Relaxed structures: Hf2Zr2S3Se5

In Hf2Zr2S3Se5, one Zr atom in 4 (next to 1 S and 5 Se) was replaced by Ti, In or Ta. All runs used one cell of 24 atoms, in which the atoms and the lattice relaxed.

Hf2Zr2S3Se5 (Pm), relaxed in r2SCAN+D3(BJ):
{"group": "Pm", "cell": {"a": 6.448, "b": 3.724, "c": 12.162, "beta": 90.04}, "sites": [["Hf", "1a", 0.0003, 0, 0.4919], ["Hf", "1b", 0.5003, 0.5, 0.493], ["S", "1a", 0.334, 0, 0.3802], ["S", "1b", 0.8328, 0.5, 0.883], ["S", "1b", 0.8328, 0.5, 0.3797], ["Se", "1a", 0.3328, 0, 0.8683], ["Se", "1a", 0.6657, 0, 0.1311], ["Se", "1a", 0.6679, 0, 0.6236], ["Se", "1b", 0.1661, 0.5, 0.623], ["Se", "1b", 0.1669, 0.5, 0.1297], ["Zr", "1a", 0.9977, 0, 0.9974], ["Zr", "1b", 0.5026, 0.5, 0.9991]]}

Hf2Zr2S3Se5 (Pm), relaxed in rVV10:
{"group": "Pm", "cell": {"a": 6.514, "b": 3.761, "c": 12.148, "beta": 90.03}, "sites": [["Hf", "1a", 0.5003, 0, 0.4925], ["Hf", "1b", 0.0003, 0.5, 0.491], ["S", "1a", 0.8327, 0, 0.3776], ["S", "1a", 0.833, 0, 0.8814], ["S", "1b", 0.3342, 0.5, 0.3782], ["Se", "1a", 0.1658, 0, 0.6254], ["Se", "1a", 0.1671, 0, 0.1321], ["Se", "1b", 0.3331, 0.5, 0.8657], ["Se", "1b", 0.6659, 0.5, 0.1337], ["Se", "1b", 0.6682, 0.5, 0.6262], ["Zr", "1a", 0.5022, 0, 0.9992], ["Zr", "1b", 0.9971, 0.5, 0.9968]]}

Hf2Zr2S3Se5 (Pm), relaxed in r2SCAN+D3(BJ)-ATM:
{"group": "Pm", "cell": {"a": 6.456, "b": 3.729, "c": 12.249, "beta": 90.04}, "sites": [["Hf", "1a", 0.0002, 0, 0.492], ["Hf", "1b", 0.5002, 0.5, 0.493], ["S", "1a", 0.334, 0, 0.3811], ["S", "1b", 0.8329, 0.5, 0.884], ["S", "1b", 0.8329, 0.5, 0.3806], ["Se", "1a", 0.3328, 0, 0.8692], ["Se", "1a", 0.6656, 0, 0.1301], ["Se", "1a", 0.6679, 0, 0.6227], ["Se", "1b", 0.1662, 0.5, 0.6221], ["Se", "1b", 0.167, 0.5, 0.1288], ["Zr", "1a", 0.9977, 0, 0.9975], ["Zr", "1b", 0.5026, 0.5, 0.9991]]}

Ti substituting for Zr (next to 1 S and 5 Se) in Hf2Zr2S3Se5 (Pm), 1 in 4, relaxed in r2SCAN+D3(BJ):
24
Lattice="-6.3997 -3.6959 0.0064 6.3997 -3.6959 -0.0064 -0.0119 -3.6959 12.119" pbc="T T T"
Ti -3.163 -5.544 0.007
Se 1.133 -1.848 1.537
Se 1.068 -5.544 1.579
Se -2.179 -3.761 1.56
Se 4.22 -3.631 1.553
S 2.133 -7.395 4.591
S -1.076 -5.544 4.59
S 5.327 -5.544 4.574
S 2.133 -3.693 4.591
Hf -0.003 -7.392 5.963
Hf -3.202 -5.544 5.985
Hf 3.198 -5.544 5.968
Hf -0.003 -3.695 5.963
Se -2.129 -7.395 7.578
Se -5.341 -5.544 7.58
Se 1.061 -5.544 7.564
Se -2.129 -3.692 7.578
Se -4.242 -7.461 10.56
Se 2.158 -7.323 10.554
S -1.175 -9.24 10.737
S -1.082 -5.544 10.682
Zr -0.027 -7.389 12.079
Zr -3.206 -5.544 12.101
Zr -0.027 -3.699 12.079

Ti substituting for Zr (next to 1 S and 5 Se) in Hf2Zr2S3Se5 (Pm), 1 in 4, relaxed in rVV10:
24
Lattice="-6.4651 -3.7352 0.0089 6.4651 -3.7352 -0.0089 -0.0166 -3.7352 12.1193" pbc="T T T"
Ti -3.138 -5.603 0.018
Se 1.091 -5.603 1.607
Se -2.208 -3.804 1.59
Se 4.257 -3.666 1.581
Se 1.115 -1.868 1.577
S 5.376 -5.603 4.547
S 2.152 -7.474 4.568
S -1.093 -5.603 4.566
S 2.152 -3.731 4.568
Hf -0.006 -7.471 5.953
Hf -3.239 -5.603 5.984
Hf 3.227 -5.603 5.96
Hf -0.006 -3.735 5.953
Se -2.152 -7.475 7.609
Se -5.402 -5.603 7.61
Se 1.066 -5.603 7.589
Se -2.152 -3.731 7.609
Se -4.297 -7.534 10.528
Se 2.168 -7.407 10.519
S -1.199 -9.338 10.721
S -1.091 -5.603 10.664
Zr -0.02 -7.452 12.079
Zr -3.259 -5.603 12.083
Zr -0.02 -3.753 12.079

Ti substituting for Zr (next to 1 S and 5 Se) in Hf2Zr2S3Se5 (Pm), 1 in 4, relaxed in r2SCAN+D3(BJ)-ATM:
24
Lattice="-6.4082 -3.7009 0.0065 6.4082 -3.7009 -0.0065 -0.012 -3.7009 12.2077" pbc="T T T"
Ti -3.181 -5.551 0.012
Se 1.138 -1.85 1.535
Se 1.067 -5.551 1.578
Se -2.181 -3.764 1.56
Se 4.227 -3.638 1.553
S 2.136 -7.405 4.636
S -1.076 -5.551 4.635
S 5.335 -5.551 4.621
S 2.136 -3.698 4.636
Hf -0.002 -7.402 6.008
Hf -3.206 -5.551 6.029
Hf 3.203 -5.551 6.012
Hf -0.002 -3.701 6.008
Se -2.131 -7.405 7.621
Se -5.347 -5.551 7.623
Se 1.064 -5.551 7.608
Se -2.131 -3.698 7.621
Se -4.247 -7.472 10.649
Se 2.161 -7.331 10.643
S -1.173 -9.252 10.825
S -1.086 -5.551 10.772
Zr -0.031 -7.403 12.164
Zr -3.209 -5.551 12.192
Zr -0.031 -3.699 12.164

In substituting for Zr (next to 1 S and 5 Se) in Hf2Zr2S3Se5 (Pm), 1 in 4, relaxed in r2SCAN+D3(BJ):
24
Lattice="-6.4484 -3.7131 -0.0025 6.4484 -3.7131 0.0025 0.0046 -3.7131 12.2437" pbc="T T T"
In -3.244 -5.57 0.119
Se 1.085 -5.57 1.558
Se 4.352 -3.795 1.639
Se -2.097 -3.631 1.637
Se 0.95 -1.857 1.626
S 2.154 -7.424 4.668
S -1.071 -5.57 4.662
S 5.374 -5.57 4.674
S 2.154 -3.715 4.668
Hf 0.005 -7.426 6.033
Hf -3.219 -5.57 6.035
Hf 3.228 -5.57 6.046
Hf 0.005 -3.714 6.033
Se -2.141 -7.424 7.632
Se -5.37 -5.57 7.626
Se 1.073 -5.57 7.629
Se -2.141 -3.715 7.632
Se -4.29 -7.427 10.619
Se 2.158 -7.425 10.621
S -1.056 -9.283 10.793
S -1.073 -5.57 10.76
Zr -0.012 -7.444 12.14
Zr -0.012 -3.696 12.14
Zr -3.202 -5.57 12.176

In substituting for Zr (next to 1 S and 5 Se) in Hf2Zr2S3Se5 (Pm), 1 in 4, relaxed in rVV10:
24
Lattice="-6.5248 -3.7556 0.0008 6.5248 -3.7556 -0.0008 -0.0015 -3.7556 12.2401" pbc="T T T"
In -3.299 -5.633 0.214
Se 1.101 -5.633 1.565
Se 4.427 -3.874 1.672
Se -2.098 -3.637 1.673
Se 0.905 -1.878 1.666
S 2.177 -7.508 4.645
S -1.086 -5.633 4.64
S 2.177 -3.758 4.645
S 5.434 -5.633 4.656
Hf 0.005 -7.51 6.025
Hf -3.259 -5.633 6.027
Hf 3.265 -5.633 6.038
Hf 0.005 -3.757 6.025
Se -2.167 -7.508 7.66
Se -5.433 -5.633 7.656
Se 1.084 -5.633 7.656
Se -2.167 -3.758 7.66
Se -4.34 -7.526 10.59
Se 2.185 -7.497 10.589
S -1.092 -5.633 10.72
S -1.076 -9.389 10.765
Zr -0.02 -7.536 12.099
Zr -3.252 -5.633 12.14
Zr -0.02 -3.73 12.099

In substituting for Zr (next to 1 S and 5 Se) in Hf2Zr2S3Se5 (Pm), 1 in 4, relaxed in r2SCAN+D3(BJ)-ATM:
24
Lattice="-6.4517 -3.7148 -0.0029 6.4517 -3.7148 0.0029 0.0054 -3.7148 12.382" pbc="T T T"
In -3.247 -5.572 0.131
Se 1.087 -5.572 1.556
Se 4.358 -3.803 1.642
Se -2.094 -3.627 1.639
Se 0.942 -1.857 1.631
S 2.156 -7.428 4.737
S -1.072 -5.572 4.731
S 5.377 -5.572 4.743
S 2.156 -3.717 4.737
Hf 0.005 -7.429 6.102
Hf -3.221 -5.572 6.105
Hf 3.23 -5.572 6.115
Hf 0.005 -3.715 6.102
Se -2.142 -7.428 7.704
Se -5.373 -5.572 7.698
Se 1.075 -5.572 7.701
Se -2.142 -3.717 7.704
Se -4.289 -7.435 10.754
Se 2.163 -7.424 10.757
S -1.059 -9.287 10.932
S -1.071 -5.572 10.893
Zr -0.01 -7.448 12.271
Zr -3.204 -5.572 12.304
Zr -0.01 -3.696 12.271

Ta substituting for Zr (next to 1 S and 5 Se) in Hf2Zr2S3Se5 (Pm), 1 in 4, relaxed in r2SCAN+D3(BJ):
24
Lattice="-6.3739 -3.68 0.0055 6.3739 -3.68 -0.0055 -0.0102 -3.68 12.1774" pbc="T T T"
Se 1.06 -5.52 1.592
Se -2.161 -3.734 1.601
Se 4.213 -3.626 1.595
Se 1.126 -1.84 1.571
S 2.126 -7.363 4.611
S -1.068 -5.52 4.611
S 5.309 -5.52 4.598
S 2.126 -3.677 4.611
Hf 0 -7.36 5.994
Hf -3.187 -5.52 6.014
Hf 3.187 -5.52 5.998
Hf 0 -3.68 5.994
Se -2.118 -7.363 7.613
Se -5.317 -5.52 7.614
Se 1.06 -5.52 7.6
Se -2.118 -3.677 7.613
Se -4.227 -7.423 10.58
Se 2.147 -7.297 10.575
S -1.163 -9.2 10.749
S -1.078 -5.52 10.723
Zr -0.034 -7.359 12.146
Zr 6.34 -7.361 12.14
Ta -3.177 -9.2 12.179
Zr -3.188 -5.52 12.163

Ta substituting for Zr (next to 1 S and 5 Se) in Hf2Zr2S3Se5 (Pm), 1 in 4, relaxed in rVV10:
24
Lattice="-6.4422 -3.7199 0.0058 6.4422 -3.7199 -0.0058 -0.0108 -3.7199 12.1793" pbc="T T T"
Ta -3.199 -5.58 0.002
Se 1.072 -5.58 1.618
Se -2.182 -3.771 1.632
Se 4.26 -3.669 1.626
Se 1.133 -1.86 1.601
S 2.149 -7.444 4.591
S -1.081 -5.58 4.59
S 5.365 -5.58 4.574
S 2.149 -3.716 4.591
Hf -0.001 -7.44 5.986
Hf -3.221 -5.58 6.012
Hf 3.221 -5.58 5.992
Hf -0.001 -3.72 5.986
Se -2.14 -7.444 7.643
Se -5.377 -5.58 7.644
Se 1.069 -5.58 7.628
Se -2.14 -3.716 7.643
Se -4.275 -7.499 10.55
Se 2.168 -7.381 10.544
S -1.171 -9.3 10.731
S -1.089 -5.58 10.707
Zr -0.036 -7.439 12.142
Zr 6.407 -7.44 12.136
Zr -3.222 -5.58 12.163

Ta substituting for Zr (next to 1 S and 5 Se) in Hf2Zr2S3Se5 (Pm), 1 in 4, relaxed in r2SCAN+D3(BJ)-ATM:
24
Lattice="-6.3823 -3.6847 0.0055 6.3823 -3.6847 -0.0055 -0.0101 -3.6847 12.2655" pbc="T T T"
Se 1.062 -5.527 1.591
Se -2.164 -3.739 1.6
Se 4.218 -3.63 1.594
Se 1.128 -1.842 1.571
S 5.316 -5.527 4.643
S 2.129 -7.372 4.656
S -1.069 -5.527 4.656
S 2.129 -3.682 4.656
Hf 0 -7.369 6.038
Hf 3.191 -5.527 6.042
Hf 0 -3.685 6.038
Hf -3.191 -5.527 6.057
Se 1.061 -5.527 7.644
Se -2.121 -7.372 7.656
Se -5.324 -5.527 7.657
Se -2.121 -3.682 7.656
Se -4.233 -7.432 10.668
Se 2.15 -7.307 10.662
S -1.164 -9.212 10.839
S -1.079 -5.527 10.812
Zr -0.033 -7.369 12.234
Zr 6.349 -7.37 12.228
Ta -3.18 -9.212 12.266
Zr -3.192 -5.527 12.25
